Relaxed structures: Sr2BiTaO6

Shear strain was applied to Sr2BiTaO6 between [001] and [100]. The strain is the decrease of the right angle between them, in hundredths of a radian. Indices refer to the conventional cell of the ordered crystal (Amm2). Only the atoms relaxed in the strained cells.

Sr2BiTaO6 (Amm2), +1.5% shear strain between [001] and [100], relaxed in PBEsol (GPAW):
{"group": "Cm", "cell": {"a": 6.511, "b": 6.165, "c": 8.171, "beta": 90.86}, "sites": [["Bi", "2a", 0.4931, 0, 0.7522], ["O", "2a", 0.0566, 0.5, 0.0331], ["O", "2a", 0.0621, 0.5, 0.4687], ["O", "4b", 0.2822, 0.2801, 0.7551], ["O", "4b", 0.2851, 0.2398, 0.2502], ["Sr", "2a", 0.4252, 0.5, 0.9929], ["Sr", "2a", 0.4266, 0.5, 0.5207], ["Ta", "2a", 0.4597, 0, 0.2508]]}

Sr2BiTaO6 (Amm2), +3% shear strain between [001] and [100], relaxed in PBEsol (GPAW):
{"group": "Cm", "cell": {"a": 6.511, "b": 6.165, "c": 8.171, "beta": 91.72}, "sites": [["Bi", "2a", 0.4925, 0, 0.7515], ["O", "2a", 0.0543, 0.5, 0.0311], ["O", "2a", 0.0652, 0.5, 0.4669], ["O", "4b", 0.2812, 0.2798, 0.7571], ["O", "4b", 0.2853, 0.2396, 0.2475], ["Sr", "2a", 0.4249, 0.5, 0.9964], ["Sr", "2a", 0.4278, 0.5, 0.525], ["Ta", "2a", 0.4602, 0, 0.2488]]}

Sr2BiTaO6 (Amm2), +4.5% shear strain between [001] and [100], relaxed in PBEsol (GPAW):
{"group": "Cm", "cell": {"a": 6.512, "b": 6.165, "c": 8.172, "beta": 92.58}, "sites": [["Bi", "2a", 0.4916, 0, 0.7508], ["O", "2a", 0.0523, 0.5, 0.0289], ["O", "2a", 0.0687, 0.5, 0.465], ["O", "4b", 0.2797, 0.2794, 0.7592], ["O", "4b", 0.2855, 0.2392, 0.2446], ["Sr", "2a", 0.4249, 0.5, 0.9999], ["Sr", "2a", 0.4292, 0.5, 0.5298], ["Ta", "2a", 0.4609, 0, 0.2468]]}
